Relaxed structures: Sn2HfF8

Biaxial strain was applied to Sn2HfF8 in the (001) plane. Positive strain is tensile. Indices refer to the conventional cell of the ordered crystal (C2/m). The atoms and the rest of the lattice relaxed, so that the only stress is the imposed one.

Sn2HfF8 (C2/m), relaxed in SCAN+rVV10 (VASP) (doubtful: it relaxed to a cell whose proportions differ from the given one's by over 8%):
{"group": "C2/m", "cell": {"a": 9.563, "b": 7.46, "c": 5.213, "beta": 106.57}, "sites": [["F", "4i", 0.104, 0.5, 0.8967], ["F", "4i", 0.1241, 0, 0.7527], ["F", "8j", 0.1248, 0.1893, 0.2205], ["Hf", "2a", 0, 0, 0], ["Sn", "4i", 0.1442, 0.5, 0.3148]]}

Sn2HfF8 (C2/m), -1.5% biaxial strain in the (001) plane, relaxed in rev-vdW-DF2 (VASP):
{"group": "C2/m", "cell": {"a": 10.067, "b": 7.508, "c": 5.156, "beta": 107.32}, "sites": [["F", "4i", 0.0928, 0.5, 0.8694], ["F", "4i", 0.1258, 0, 0.7648], ["F", "8j", 0.1203, 0.1879, 0.2326], ["Hf", "2a", 0, 0, 0], ["Sn", "4i", 0.1485, 0.5, 0.3094]]}

Sn2HfF8 (C2/m), -0.75% biaxial strain in the (001) plane, relaxed in rev-vdW-DF2 (VASP):
{"group": "C2/m", "cell": {"a": 10.144, "b": 7.565, "c": 5.108, "beta": 107.68}, "sites": [["F", "4i", 0.0905, 0.5, 0.864], ["F", "4i", 0.1266, 0, 0.7675], ["F", "8j", 0.1189, 0.1877, 0.2359], ["Hf", "2a", 0, 0, 0], ["Sn", "4i", 0.1496, 0.5, 0.3103]]}

Sn2HfF8 (C2/m), +0.75% biaxial strain in the (001) plane, relaxed in rev-vdW-DF2 (VASP):
{"group": "C2/m", "cell": {"a": 10.296, "b": 7.679, "c": 5.01, "beta": 108.34}, "sites": [["F", "4i", 0.0859, 0.5, 0.8533], ["F", "4i", 0.1285, 0, 0.7736], ["F", "8j", 0.1159, 0.1874, 0.2427], ["Hf", "2a", 0, 0, 0], ["Sn", "4i", 0.1513, 0.5, 0.3126]]}

Sn2HfF8 (C2/m), +1.5% biaxial strain in the (001) plane, relaxed in rev-vdW-DF2 (VASP) (doubtful):
{"group": "C2/m", "cell": {"a": 10.373, "b": 7.736, "c": 4.962, "beta": 108.65}, "sites": [["F", "4i", 0.0838, 0.5, 0.8483], ["F", "4i", 0.1294, 0, 0.7767], ["F", "8j", 0.1145, 0.1871, 0.246], ["Hf", "2a", 0, 0, 0], ["Sn", "4i", 0.1519, 0.5, 0.3139]]}

Sn2HfF8 (C2/m), +1.5% biaxial strain in the (001) plane, relaxed in SCAN+rVV10 (VASP) (doubtful: it relaxed to a cell whose proportions differ from the given one's by over 8%):
{"group": "C2/m", "cell": {"a": 9.684, "b": 7.569, "c": 5.144, "beta": 107.1}, "sites": [["F", "4i", 0.1009, 0.5, 0.8893], ["F", "4i", 0.1256, 0, 0.7568], ["F", "8j", 0.1223, 0.1884, 0.2252], ["Hf", "2a", 0, 0, 0], ["Sn", "4i", 0.1459, 0.5, 0.3155]]}

Sn2HfF8 (C2/m), +1.5% biaxial strain in the (001) plane, other dimensions held, relaxed in rev-vdW-DF2 (VASP):
{"group": "C2/m", "cell": {"a": 10.374, "b": 7.736, "c": 5.065, "beta": 108.26}, "sites": [["F", "4i", 0.0845, 0.5, 0.8536], ["F", "4i", 0.1305, 0, 0.7816], ["F", "8j", 0.1133, 0.187, 0.2419], ["Hf", "2a", 0, 0, 0], ["Sn", "4i", 0.1508, 0.5, 0.3061]]}
